Relaxed structures: RhNi2Al3

In RhNi2Al3, one Ni atom in 8 was replaced by Li or Ag. All runs used one cell of 24 atoms, in which the atoms and the lattice relaxed.

RhNi2Al3 (P4/mmm), relaxed in r2SCAN:
{"group": "P4/mmm", "cell": {"a": 2.904, "c": 8.726}, "sites": [["Al", "1d", 0.5, 0.5, 0.5], ["Al", "2h", 0.5, 0.5, 0.1764], ["Ni", "2g", 0, 0, 0.338], ["Rh", "1a", 0, 0, 0]]}

RhNi2Al3 (P4/mmm), relaxed in PBEsol:
{"group": "P4/mmm", "cell": {"a": 2.902, "c": 8.716}, "sites": [["Al", "1d", 0.5, 0.5, 0.5], ["Al", "2h", 0.5, 0.5, 0.1762], ["Ni", "2g", 0, 0, 0.3379], ["Rh", "1a", 0, 0, 0]]}

RhNi2Al3 (P4/mmm), relaxed in r2SCAN+rVV10:
{"group": "P4/mmm", "cell": {"a": 2.898, "c": 8.706}, "sites": [["Al", "1d", 0.5, 0.5, 0.5], ["Al", "2h", 0.5, 0.5, 0.1765], ["Ni", "2g", 0, 0, 0.3379], ["Rh", "1a", 0, 0, 0]]}

RhNi2Al3 (P4/mmm), relaxed in HSE06:
{"group": "P4/mmm", "cell": {"a": 2.878, "c": 8.872}, "sites": [["Al", "1d", 0.5, 0.5, 0.5], ["Al", "2h", 0.5, 0.5, 0.1751], ["Ni", "2g", 0, 0, 0.3353], ["Rh", "1a", 0, 0, 0]]}

Li substituting for Ni in RhNi2Al3 (P4/mmm), 1 in 8, relaxed in r2SCAN:
{"group": "I4mm", "cell": {"a": 5.827, "c": 17.506}, "sites": [["Al", "8c", 0.2466, 0.2466, 0.587], ["Al", "8c", 0.2468, 0.2468, 0.751], ["Al", "8c", 0.2493, 0.2493, 0.912], ["Li", "2a", 0, 0, 0.1691], ["Ni", "2a", 0, 0, 0.331], ["Ni", "2a", 0, 0, 0.6686], ["Ni", "2a", 0, 0, 0.8325], ["Ni", "4b", 0, 0.5, 0.1688], ["Ni", "4b", 0, 0.5, 0.3316], ["Rh", "2a", 0, 0, 0.0012], ["Rh", "2a", 0, 0, 0.498], ["Rh", "4b", 0, 0.5, 0.4996]]}

Li substituting for Ni in RhNi2Al3 (P4/mmm), 1 in 8, relaxed in PBEsol:
{"group": "I4mm", "cell": {"a": 5.819, "c": 17.499}, "sites": [["Al", "8c", 0.2465, 0.2465, 0.5869], ["Al", "8c", 0.2468, 0.2468, 0.751], ["Al", "8c", 0.2492, 0.2492, 0.912], ["Li", "2a", 0, 0, 0.169], ["Ni", "2a", 0, 0, 0.3308], ["Ni", "2a", 0, 0, 0.6686], ["Ni", "2a", 0, 0, 0.8326], ["Ni", "4b", 0, 0.5, 0.1687], ["Ni", "4b", 0, 0.5, 0.3317], ["Rh", "2a", 0, 0, 0.0014], ["Rh", "2a", 0, 0, 0.4979], ["Rh", "4b", 0, 0.5, 0.4995]]}

Li substituting for Ni in RhNi2Al3 (P4/mmm), 1 in 8, relaxed in r2SCAN+rVV10:
{"group": "I4mm", "cell": {"a": 5.816, "c": 17.455}, "sites": [["Al", "8c", 0.2468, 0.2468, 0.5871], ["Al", "8c", 0.2471, 0.2471, 0.7509], ["Al", "8c", 0.2493, 0.2493, 0.9119], ["Li", "2a", 0, 0, 0.1691], ["Ni", "2a", 0, 0, 0.3311], ["Ni", "2a", 0, 0, 0.6687], ["Ni", "2a", 0, 0, 0.8323], ["Ni", "4b", 0, 0.5, 0.1688], ["Ni", "4b", 0, 0.5, 0.3316], ["Rh", "2a", 0, 0, 0.0011], ["Rh", "2a", 0, 0, 0.4981], ["Rh", "4b", 0, 0.5, 0.4996]]}

Li substituting for Ni in RhNi2Al3 (P4/mmm), 1 in 8, relaxed in HSE06:
{"group": "I4mm", "cell": {"a": 5.801, "c": 17.628}, "sites": [["Al", "8c", 0.2455, 0.2455, 0.7512], ["Al", "8c", 0.2462, 0.2462, 0.5866], ["Al", "8c", 0.2494, 0.2494, 0.9122], ["Li", "2a", 0, 0, 0.1693], ["Ni", "2a", 0, 0, 0.3308], ["Ni", "2a", 0, 0, 0.6672], ["Ni", "2a", 0, 0, 0.8343], ["Ni", "4b", 0, 0.5, 0.168], ["Ni", "4b", 0, 0.5, 0.3324], ["Rh", "2a", 0, 0, 0.0017], ["Rh", "2a", 0, 0, 0.4973], ["Rh", "4b", 0, 0.5, 0.4995]]}

Ag substituting for Ni in RhNi2Al3 (P4/mmm), 1 in 8, relaxed in r2SCAN:
{"group": "I4mm", "cell": {"a": 5.84, "c": 17.743}, "sites": [["Ag", "2a", 0, 0, 0.1697], ["Al", "8c", 0.24, 0.24, 0.7533], ["Al", "8c", 0.2417, 0.2417, 0.5846], ["Al", "8c", 0.2497, 0.2497, 0.912], ["Ni", "2a", 0, 0, 0.3315], ["Ni", "2a", 0, 0, 0.6676], ["Ni", "2a", 0, 0, 0.8361], ["Ni", "4b", 0, 0.5, 0.1682], ["Ni", "4b", 0, 0.5, 0.3323], ["Rh", "2a", 0, 0, 0.0004], ["Rh", "2a", 0, 0, 0.4961], ["Rh", "4b", 0, 0.5, 0.4991]]}

Ag substituting for Ni in RhNi2Al3 (P4/mmm), 1 in 8, relaxed in PBEsol:
{"group": "I4mm", "cell": {"a": 5.833, "c": 17.72}, "sites": [["Ag", "2a", 0, 0, 0.1696], ["Al", "8c", 0.2402, 0.2402, 0.7532], ["Al", "8c", 0.2419, 0.2419, 0.5846], ["Al", "8c", 0.2498, 0.2498, 0.912], ["Ni", "2a", 0, 0, 0.3314], ["Ni", "2a", 0, 0, 0.6676], ["Ni", "2a", 0, 0, 0.8361], ["Ni", "4b", 0, 0.5, 0.1682], ["Ni", "4b", 0, 0.5, 0.3323], ["Rh", "2a", 0, 0, 0.0005], ["Rh", "2a", 0, 0, 0.4961], ["Rh", "4b", 0, 0.5, 0.4991]]}

Ag substituting for Ni in RhNi2Al3 (P4/mmm), 1 in 8, relaxed in r2SCAN+rVV10:
{"group": "I4mm", "cell": {"a": 5.829, "c": 17.688}, "sites": [["Ag", "2a", 0, 0, 0.1696], ["Al", "8c", 0.2401, 0.2401, 0.7532], ["Al", "8c", 0.2418, 0.2418, 0.5847], ["Al", "8c", 0.2497, 0.2497, 0.9119], ["Ni", "2a", 0, 0, 0.3315], ["Ni", "2a", 0, 0, 0.6677], ["Ni", "2a", 0, 0, 0.836], ["Ni", "4b", 0, 0.5, 0.1682], ["Ni", "4b", 0, 0.5, 0.3323], ["Rh", "2a", 0, 0, 0.0004], ["Rh", "2a", 0, 0, 0.4961], ["Rh", "4b", 0, 0.5, 0.4991]]}

Ag substituting for Ni in RhNi2Al3 (P4/mmm), 1 in 8, relaxed in HSE06:
{"group": "I4mm", "cell": {"a": 5.826, "c": 17.804}, "sites": [["Ag", "2a", 0, 0, 0.1697], ["Al", "8c", 0.2393, 0.2393, 0.7535], ["Al", "8c", 0.2417, 0.2417, 0.5842], ["Al", "8c", 0.2498, 0.2498, 0.9122], ["Ni", "2a", 0, 0, 0.3317], ["Ni", "2a", 0, 0, 0.6666], ["Ni", "2a", 0, 0, 0.8372], ["Ni", "4b", 0, 0.5, 0.1672], ["Ni", "4b", 0, 0.5, 0.3331], ["Rh", "2a", 0, 0, 0.0006], ["Rh", "2a", 0, 0, 0.4961], ["Rh", "4b", 0, 0.5, 0.499]]}
